Relaxed structures: Sb2Te3

Sheets with different numbers of (0001) layers were taken from layered Sb2Te3, stacked as in the bulk. Each sheet stands free in vacuum, and its atoms and in-plane lattice relaxed.

A sheet of Sb2Te3 (R-3m), 3 layers, relaxed in PBE+D3(BJ) (Quantum ESPRESSO):
15
Lattice="4.2626 0 0 -2.1313 3.6916 0 0 0 40.2294" pbc="T T F"
Te 2.131 1.231 6.481
Sb 0 2.461 8.185
Te 0 0 10.162
Sb 2.131 1.231 12.12
Te 0 2.461 13.852
Te 0 0 16.423
Sb 2.131 1.231 18.146
Te 0 2.461 20.115
Sb 0 0 22.083
Te 2.131 1.231 23.807
Te 0 2.461 26.378
Sb 0 0 28.109
Te 2.131 1.231 30.067
Sb 0 2.461 32.044
Te 0 0 33.749
